Relaxed structures: ZnS

In ZnS, one S atom in 24 (site 8 of 8) was replaced by C or Sn. All runs used one cell of 48 atoms, in which the atoms and the lattice relaxed.

C substituting for S (site 8 of 8) in ZnS (P3m1), 1 in 24, spin-polarized, relaxed in r2SCAN:
{"group": "P31m", "cell": {"a": 6.565, "c": 24.747}, "sites": [["C", "1a", 0, 0, 0.9713], ["S", "1a", 0, 0, 0.7201], ["S", "2b", "1/3", "2/3", 0.7217], ["S", "2b", "1/3", "2/3", 0.9703], ["S", "3c", 0, 0.3307, 0.0896], ["S", "3c", 0, 0.3333, 0.3425], ["S", "3c", 0, 0.3341, 0.5951], ["S", "3c", 0, 0.6661, 0.2161], ["S", "3c", 0, 0.6669, 0.469], ["S", "3c", 0, 0.6722, 0.8476], ["Zn", "1a", 0, 0, 0.6261], ["Zn", "1a", 0, 0, 0.8859], ["Zn", "2b", "1/3", "2/3", 0.6273], ["Zn", "2b", "1/3", "2/3", 0.8775], ["Zn", "3c", 0, 0.2967, 0.9941], ["Zn", "3c", 0, 0.333, 0.248], ["Zn", "3c", 0, 0.3337, 0.5008], ["Zn", "3c", 0, 0.6664, 0.1214], ["Zn", "3c", 0, 0.6667, 0.3745], ["Zn", "3c", 0, 0.6695, 0.7532]]}

C substituting for S (site 8 of 8) in ZnS (P3m1), 1 in 24, spin-polarized, relaxed in PBEsol:
{"group": "P31m", "cell": {"a": 6.523, "c": 24.598}, "sites": [["C", "1a", 0, 0, 0.9704], ["S", "1a", 0, 0, 0.7202], ["S", "2b", "1/3", "2/3", 0.7217], ["S", "2b", "1/3", "2/3", 0.9707], ["S", "3c", 0, 0.3312, 0.0894], ["S", "3c", 0, 0.3333, 0.3424], ["S", "3c", 0, 0.3341, 0.5951], ["S", "3c", 0, 0.6661, 0.2159], ["S", "3c", 0, 0.6669, 0.4689], ["S", "3c", 0, 0.6726, 0.8477], ["Zn", "1a", 0, 0, 0.6262], ["Zn", "1a", 0, 0, 0.8873], ["Zn", "2b", "1/3", "2/3", 0.6275], ["Zn", "2b", "1/3", "2/3", 0.8777], ["Zn", "3c", 0, 0.2941, 0.9938], ["Zn", "3c", 0, 0.333, 0.2479], ["Zn", "3c", 0, 0.3337, 0.5009], ["Zn", "3c", 0, 0.6667, 0.3745], ["Zn", "3c", 0, 0.6667, 0.1213], ["Zn", "3c", 0, 0.6694, 0.7535]]}

Sn substituting for S (site 8 of 8) in ZnS (P3m1), 1 in 24, spin-polarized, relaxed in r2SCAN:
{"group": "P31m", "cell": {"a": 6.613, "c": 25.291}, "sites": [["S", "1a", 0, 0, 0.7161], ["S", "2b", "1/3", "2/3", 0.7139], ["S", "2b", "1/3", "2/3", 0.9679], ["S", "3c", 0, 0.3323, 0.5917], ["S", "3c", 0, 0.3335, 0.3455], ["S", "3c", 0, 0.3382, 0.099], ["S", "3c", 0, 0.6589, 0.8379], ["S", "3c", 0, 0.6663, 0.4688], ["S", "3c", 0, 0.6676, 0.2223], ["Sn", "1a", 0, 0, 0.9642], ["Zn", "1a", 0, 0, 0.6237], ["Zn", "1a", 0, 0, 0.8652], ["Zn", "2b", "1/3", "2/3", 0.622], ["Zn", "2b", "1/3", "2/3", 0.8712], ["Zn", "3c", 0, 0.3327, 0.4997], ["Zn", "3c", 0, 0.3338, 0.2533], ["Zn", "3c", 0, 0.3622, 0.0074], ["Zn", "3c", 0, 0.6625, 0.7456], ["Zn", "3c", 0, 0.6667, 0.3766], ["Zn", "3c", 0, 0.6694, 0.13]]}

Sn substituting for S (site 8 of 8) in ZnS (P3m1), 1 in 24, spin-polarized, relaxed in PBEsol (doubtful):
{"group": "P31m", "cell": {"a": 6.562, "c": 25.177}, "sites": [["S", "1a", 0, 0, 0.7163], ["S", "2b", "1/3", "2/3", 0.7136], ["S", "2b", "1/3", "2/3", 0.9685], ["S", "3c", 0, 0.332, 0.5916], ["S", "3c", 0, 0.3334, 0.3456], ["S", "3c", 0, 0.3376, 0.0992], ["S", "3c", 0, 0.6576, 0.8377], ["S", "3c", 0, 0.6662, 0.4688], ["S", "3c", 0, 0.6675, 0.2224], ["Sn", "1a", 0, 0, 0.9616], ["Zn", "1a", 0, 0, 0.624], ["Zn", "1a", 0, 0, 0.8627], ["Zn", "2b", "1/3", "2/3", 0.6218], ["Zn", "2b", "1/3", "2/3", 0.8721], ["Zn", "3c", 0, 0.3326, 0.4997], ["Zn", "3c", 0, 0.3338, 0.2535], ["Zn", "3c", 0, 0.3536, 0.0076], ["Zn", "3c", 0, 0.6617, 0.7455], ["Zn", "3c", 0, 0.6666, 0.3767], ["Zn", "3c", 0, 0.6694, 0.1303]]}
